Relaxed structures: PuOs2Si2

In PuOs2Si2, every Si atom was replaced by Ge or Sn. Each began in the structure of PuOs2Si2, and the atoms and the lattice relaxed within its symmetry.

PuOs2Si2 (I4/mmm), spin-polarized, relaxed in HSE06 (our DFT code):
{"group": "I4/mmm", "cell": {"a": 4.183, "c": 9.66}, "sites": [["Os", "4d", 0, 0.5, 0.25], ["Pu", "2a", 0, 0, 0], ["Si", "4e", 0, 0, 0.3673]]}

PuOs2Ge2 (I4/mmm), spin-polarized, relaxed in r2SCAN (VASP):
{"group": "I4/mmm", "cell": {"a": 4.227, "c": 10.072}, "sites": [["Ge", "4e", 0, 0, 0.3726], ["Os", "4d", 0, 0.5, 0.25], ["Pu", "2a", 0, 0, 0]]}

PuOs2Ge2 (I4/mmm), spin-polarized, relaxed in HSE06 (our DFT code):
{"group": "I4/mmm", "cell": {"a": 4.265, "c": 9.943}, "sites": [["Ge", "4e", 0, 0, 0.3688], ["Os", "4d", 0, 0.5, 0.25], ["Pu", "2a", 0, 0, 0]]}

PuOs2Sn2 (I4/mmm), spin-polarized, unstable to distortion according to a learned potential, relaxed in r2SCAN (VASP):
{"group": "I4/mmm", "cell": {"a": 4.487, "c": 10.761}, "sites": [["Os", "4d", 0, 0.5, 0.25], ["Pu", "2a", 0, 0, 0], ["Sn", "4e", 0, 0, 0.3707]]}

PuOs2Sn2 (I4/mmm), spin-polarized, unstable to distortion according to a learned potential, relaxed in HSE06 (our DFT code) (doubtful: it relaxed to a cell whose proportions differ from the given one's by over 8%):
{"group": "I4/mmm", "cell": {"a": 4.519, "c": 10.593}, "sites": [["Os", "4d", 0, 0.5, 0.25], ["Pu", "2a", 0, 0, 0], ["Sn", "4e", 0, 0, 0.3679]]}
